Relaxed structures: Zr2TiGa2

In Zr2TiGa2, one Ti atom in 7 was replaced by Nb or Hf. All runs used one cell of 35 atoms, in which the atoms and the lattice relaxed.

Zr2TiGa2 (C2/m), relaxed in r2SCAN:
{"group": "C2/m", "cell": {"a": 6.964, "b": 8.392, "c": 3.932, "beta": 124.34}, "sites": [["Ga", "4i", 0.2172, 0.5, 0.7175], ["Ti", "2c", 0, 0, 0.5], ["Zr", "4g", 0, 0.2956, 0]]}

Zr2TiGa2 (C2/m), relaxed in PBEsol:
{"group": "C2/m", "cell": {"a": 6.925, "b": 8.275, "c": 3.896, "beta": 124.21}, "sites": [["Ga", "4i", 0.2164, 0.5, 0.7166], ["Ti", "2c", 0, 0, 0.5], ["Zr", "4g", 0, 0.2943, 0]]}

Zr2TiGa2 (C2/m), relaxed in HSE06:
{"group": "C2/m", "cell": {"a": 6.956, "b": 8.373, "c": 3.947, "beta": 124.55}, "sites": [["Ga", "4i", 0.2197, 0.5, 0.7199], ["Ti", "2c", 0, 0, 0.5], ["Zr", "4g", 0, 0.2972, 0]]}

Zr2TiGa2 (C2/m), relaxed in HSE12:
{"group": "C2/m", "cell": {"a": 6.944, "b": 8.377, "c": 3.945, "beta": 124.6}, "sites": [["Ga", "4i", 0.2202, 0.5, 0.7204], ["Ti", "2c", 0, 0, 0.5], ["Zr", "4g", 0, 0.2976, 0]]}

Nb substituting for Ti in Zr2TiGa2 (C2/m), 1 in 7, relaxed in r2SCAN:
{"group": "C2/m", "cell": {"a": 17.794, "b": 8.377, "c": 9.743, "beta": 113.75}, "sites": [["Ga", "4i", 0.0098, 0.5, 0.2409], ["Ga", "4i", 0.0619, 0, 0.4686], ["Ga", "4i", 0.0811, 0, 0.9578], ["Ga", "4i", 0.1334, 0.5, 0.1818], ["Ga", "4i", 0.1552, 0.5, 0.6758], ["Ga", "4i", 0.2037, 0, 0.8955], ["Ga", "4i", 0.223, 0, 0.3873], ["Nb", "2d", 0, 0.5, 0.5], ["Ti", "4i", 0.0713, 0, 0.2129], ["Ti", "4i", 0.1436, 0.5, 0.9281], ["Ti", "4i", 0.2148, 0, 0.6421], ["Zr", "4g", 0, 0.2932, 0], ["Zr", "8j", 0.0703, 0.2097, 0.7109], ["Zr", "8j", 0.1434, 0.2963, 0.4277], ["Zr", "8j", 0.2135, 0.2056, 0.1412]]}

Nb substituting for Ti in Zr2TiGa2 (C2/m), 1 in 7, relaxed in PBEsol:
{"group": "C2/m", "cell": {"a": 17.785, "b": 8.228, "c": 9.678, "beta": 114.16}, "sites": [["Ga", "4i", 0.0104, 0, 0.7406], ["Ga", "4i", 0.0613, 0.5, 0.9687], ["Ga", "4i", 0.0815, 0.5, 0.4571], ["Ga", "4i", 0.1329, 0, 0.6818], ["Ga", "4i", 0.1559, 0, 0.1752], ["Ga", "4i", 0.2031, 0.5, 0.3956], ["Ga", "4i", 0.2234, 0.5, 0.887], ["Nb", "2a", 0, 0, 0], ["Ti", "4i", 0.0714, 0.5, 0.7128], ["Ti", "4i", 0.1437, 0, 0.4279], ["Ti", "4i", 0.2147, 0.5, 0.1421], ["Zr", "4h", 0, 0.2089, 0.5], ["Zr", "8j", 0.0702, 0.2876, 0.2105], ["Zr", "8j", 0.1436, 0.2061, 0.9274], ["Zr", "8j", 0.2133, 0.2922, 0.641]]}

Nb substituting for Ti in Zr2TiGa2 (C2/m), 1 in 7, relaxed in HSE06:
{"group": "C2/m", "cell": {"a": 17.739, "b": 8.364, "c": 9.755, "beta": 113.45}, "sites": [["Ga", "4i", 0.0088, 0, 0.7411], ["Ga", "4i", 0.0627, 0.5, 0.9684], ["Ga", "4i", 0.0804, 0.5, 0.4584], ["Ga", "4i", 0.1341, 0, 0.6817], ["Ga", "4i", 0.1544, 0, 0.1763], ["Ga", "4i", 0.2044, 0.5, 0.3948], ["Ga", "4i", 0.2224, 0.5, 0.8875], ["Nb", "2a", 0, 0, 0], ["Ti", "4i", 0.0712, 0.5, 0.713], ["Ti", "4i", 0.1438, 0, 0.4284], ["Ti", "4i", 0.2149, 0.5, 0.1419], ["Zr", "4h", 0, 0.2049, 0.5], ["Zr", "8j", 0.0702, 0.292, 0.2108], ["Zr", "8j", 0.1426, 0.2018, 0.9279], ["Zr", "8j", 0.2137, 0.2963, 0.6411]]}

Nb substituting for Ti in Zr2TiGa2 (C2/m), 1 in 7, relaxed in HSE12:
{"group": "C2/m", "cell": {"a": 17.696, "b": 8.37, "c": 9.743, "beta": 113.37}, "sites": [["Ga", "4i", 0.0085, 0, 0.741], ["Ga", "4i", 0.0628, 0.5, 0.9683], ["Ga", "4i", 0.0803, 0.5, 0.4587], ["Ga", "4i", 0.1342, 0, 0.682], ["Ga", "4i", 0.1543, 0, 0.1767], ["Ga", "4i", 0.2045, 0.5, 0.3944], ["Ga", "4i", 0.2223, 0.5, 0.8872], ["Nb", "2a", 0, 0, 0], ["Ti", "4i", 0.0711, 0.5, 0.7131], ["Ti", "4i", 0.1439, 0, 0.4288], ["Ti", "4i", 0.2148, 0.5, 0.1415], ["Zr", "4h", 0, 0.2042, 0.5], ["Zr", "8j", 0.0703, 0.2924, 0.211], ["Zr", "8j", 0.1422, 0.2011, 0.9283], ["Zr", "8j", 0.214, 0.2966, 0.6408]]}

Hf substituting for Ti in Zr2TiGa2 (C2/m), 1 in 7, relaxed in r2SCAN:
{"group": "C2/m", "cell": {"a": 17.765, "b": 8.387, "c": 9.788, "beta": 113.33}, "sites": [["Ga", "4i", 0.0096, 0, 0.7386], ["Ga", "4i", 0.0622, 0.5, 0.9691], ["Ga", "4i", 0.0812, 0.5, 0.4607], ["Ga", "4i", 0.1339, 0, 0.6815], ["Ga", "4i", 0.1564, 0, 0.1782], ["Ga", "4i", 0.2053, 0.5, 0.3983], ["Ga", "4i", 0.2222, 0.5, 0.8881], ["Hf", "2a", 0, 0, 0], ["Ti", "4i", 0.0706, 0.5, 0.7138], ["Ti", "4i", 0.1429, 0, 0.4275], ["Ti", "4i", 0.2146, 0.5, 0.1434], ["Zr", "4h", 0, 0.2061, 0.5], ["Zr", "8j", 0.0719, 0.2975, 0.2163], ["Zr", "8j", 0.1439, 0.2032, 0.9279], ["Zr", "8j", 0.2133, 0.2951, 0.6422]]}

Hf substituting for Ti in Zr2TiGa2 (C2/m), 1 in 7, relaxed in PBEsol:
{"group": "C2/m", "cell": {"a": 17.708, "b": 8.254, "c": 9.721, "beta": 113.56}, "sites": [["Ga", "4i", 0.0097, 0, 0.7381], ["Ga", "4i", 0.0618, 0.5, 0.9693], ["Ga", "4i", 0.0816, 0.5, 0.4607], ["Ga", "4i", 0.1336, 0, 0.682], ["Ga", "4i", 0.1568, 0, 0.1784], ["Ga", "4i", 0.2048, 0.5, 0.3983], ["Ga", "4i", 0.2225, 0.5, 0.8878], ["Hf", "2a", 0, 0, 0], ["Ti", "4i", 0.0705, 0.5, 0.7139], ["Ti", "4i", 0.1432, 0, 0.428], ["Ti", "4i", 0.2145, 0.5, 0.1433], ["Zr", "4h", 0, 0.2077, 0.5], ["Zr", "8j", 0.0719, 0.2954, 0.2164], ["Zr", "8j", 0.1439, 0.2046, 0.928], ["Zr", "8j", 0.2133, 0.2935, 0.6421]]}

Hf substituting for Ti in Zr2TiGa2 (C2/m), 1 in 7, relaxed in HSE06:
{"group": "C2/m", "cell": {"a": 17.718, "b": 8.369, "c": 9.807, "beta": 113.01}, "sites": [["Ga", "4i", 0.0091, 0.5, 0.2386], ["Ga", "4i", 0.0631, 0, 0.4691], ["Ga", "4i", 0.0804, 0, 0.9613], ["Ga", "4i", 0.1346, 0.5, 0.1804], ["Ga", "4i", 0.1561, 0.5, 0.6784], ["Ga", "4i", 0.2062, 0, 0.8985], ["Ga", "4i", 0.2213, 0, 0.3886], ["Hf", "2d", 0, 0.5, 0.5], ["Ti", "4i", 0.0705, 0, 0.214], ["Ti", "4i", 0.1427, 0.5, 0.9267], ["Ti", "4i", 0.215, 0, 0.6439], ["Zr", "4g", 0, 0.295, 0], ["Zr", "8j", 0.0717, 0.2002, 0.7171], ["Zr", "8j", 0.1445, 0.2983, 0.4271], ["Zr", "8j", 0.2129, 0.2032, 0.1426]]}

Hf substituting for Ti in Zr2TiGa2 (C2/m), 1 in 7, relaxed in HSE12:
{"group": "C2/m", "cell": {"a": 17.686, "b": 8.372, "c": 9.794, "beta": 112.97}, "sites": [["Ga", "4i", 0.0091, 0.5, 0.2386], ["Ga", "4i", 0.0633, 0, 0.4693], ["Ga", "4i", 0.0802, 0, 0.9615], ["Ga", "4i", 0.1347, 0.5, 0.1798], ["Ga", "4i", 0.1561, 0.5, 0.6782], ["Ga", "4i", 0.2064, 0, 0.8988], ["Ga", "4i", 0.2211, 0, 0.3888], ["Hf", "2d", 0, 0.5, 0.5], ["Ti", "4i", 0.0705, 0, 0.214], ["Ti", "4i", 0.1426, 0.5, 0.9261], ["Ti", "4i", 0.2152, 0, 0.6441], ["Zr", "4g", 0, 0.2952, 0], ["Zr", "8j", 0.0715, 0.1993, 0.7174], ["Zr", "8j", 0.1449, 0.2987, 0.4266], ["Zr", "8j", 0.2126, 0.2027, 0.143]]}
